Relaxed structures: CsC2O2

In CsC2O2, every Cs atom was replaced by K or Rb. Each began in the structure of CsC2O2, and the atoms and the lattice relaxed within its symmetry.

CsC2O2 (C2/m), relaxed in LDA (CP2K):
{"group": "C2/m", "cell": {"a": 10.652, "b": 6.893, "c": 4.707, "beta": 94.3}, "sites": [["C", "8j", 0.0482, 0.3935, 0.8963], ["Cs", "4i", 0.1545, 0, 0.3], ["O", "8j", 0.1063, 0.2627, 0.7757]]}

RbC2O2 (C2/m), relaxed in r2SCAN (our DFT code) (doubtful: it relaxed to a cell whose proportions differ from the given one's by over 8%):
{"group": "C2/m", "cell": {"a": 10.59, "b": 6.816, "c": 4.54, "beta": 92.62}, "sites": [["C", "8j", 0.0508, 0.3918, 0.8942], ["O", "8j", 0.1115, 0.26, 0.7709], ["Rb", "4i", 0.1542, 0, 0.2943]]}

RbC2O2 (C2/m), relaxed in LDA (CP2K) (doubtful: it relaxed to a cell whose proportions differ from the given one's by over 8%):
{"group": "C2/m", "cell": {"a": 10.169, "b": 6.712, "c": 4.418, "beta": 94.78}, "sites": [["C", "8j", 0.0512, 0.3907, 0.8925], ["O", "8j", 0.1128, 0.2562, 0.7677], ["Rb", "4i", 0.1545, 0, 0.2962]]}

RbC2O2 (C2/m), held on the lattice of CsC2O2, relaxed in r2SCAN (our DFT code):
{"group": "C2/m", "cell": {"a": 11.12, "b": 7.018, "c": 4.835, "beta": 92.25}, "sites": [["C", "8j", 0.0498, 0.3946, 0.9028], ["O", "8j", 0.1093, 0.2665, 0.7897], ["Rb", "4i", 0.1555, 0, 0.2959]]}

RbC2O2 (C2/m), held on the lattice of CsC2O2, relaxed in LDA (CP2K):
{"group": "C2/m", "cell": {"a": 10.653, "b": 6.894, "c": 4.708, "beta": 94.3}, "sites": [["C", "8j", 0.0501, 0.3932, 0.9004], ["O", "8j", 0.1103, 0.2621, 0.7848], ["Rb", "4i", 0.155, 0, 0.3006]]}
